Magnetic moments of RbScV2O7 (P2/c)

The starting structure is that of RbCrV2O7 (P2/c), with Cr replaced by Sc.

Method
VASP relaxed the atoms and the lattice in PBE+U, with PBE PAW potentials (O, Sc_sv, V_pv, Rb_sv), a 520 eV cutoff, Gaussian smearing of 0.05 eV, U = 3.25 eV on V d and 3×5×3 k-points along the computed cell's own vectors. r2SCAN was run once at that geometry, with no U, from the same starting spins. The spins are collinear and spin–orbit coupling is left out, so no moment has an orbital part. An atom's moment is the part within a sphere round it, so the atoms' moments needn't add up to the cell's.

Computing times, on virtual CPUs of a shared server
Method | k-points | Work | Runs | Total CPU time
PBE+U (VASP) | 3×5×3 | 1 cell of 22 atoms, relaxed | 4 | 1.9 h
r2SCAN (VASP) | 3×5×3 | 1 cell of 22 atoms, fixed geometry | 1 | 45 min
A total includes any relaxation, mostly from another method's geometry, and further runs for band edges, spin states, other properties or references, whose cells and meshes can differ.

The PBE+U formation energy is against the pure elements, each relaxed by the same method but with no U on V. It includes the fitted corrections of Wang et al. (2021) that the Materials Project uses: −0.687 eV for each O and −1.700 eV for each V. In a test on known compounds, such values lay typically 0.05 eV per atom from measured enthalpies, and over 0.18 in one case of ten. It doesn't show whether the crystal is stable against other compounds.

Structure
The crystal is monoclinic, P2/c (No. 13), with a = 8.526 Å, b = 5.152 Å, c = 7.106 Å, β = 101.1°. These and the sites are of the conventional cell, and the computed one has 22 atoms.

Element | Site | Position | Spin moment in PBE+U (μB) | Spin moment in r2SCAN (μB)
O | 2e | 0, 0.7287, 1/4 | 0.00 | 0.00
O | 4g | 0.2105, 0.3101, 0.4698 | 0.00 | 0.00
O | 4g | 0.1144, 0.1497, 0.1127 | 0.00 | 0.00
O | 4g | 0.3432, 0.1351, 0.8786 | 0.00 | 0.00
Sc | 2c | 0, 1/2, 0 | 0.00 | 0.00
V | 4g | 0.1688, 0.0007, 0.3765 | 0.00 | 0.00
Rb | 2f | 1/2, 0.3852, 1/4 | 0.00 | 0.00

Results
Net spin moment of the 22-atom cell: PBE+U gives 0.00 μB, r2SCAN gives 0.00 μB
Formation energy: PBE+U gives −2.721 eV/atom
Volume: PBE+U gives 13.92 Å³ per atom

In PBE+U the state given has no atom with a moment of 0.1 μB or more, and a gap at the computed k-points. Its spins started with sizes of 3 μB on V. The crystal was first relaxed from a start with parallel spins, and two other patterns of signs were then tried at that geometry. Both ended with much the same moments as the first. An order that wasn't tried may lie lower. The relaxation kept the symmetry of the atoms and their starting spins. Any distortions of under 0.02 Å were then averaged out.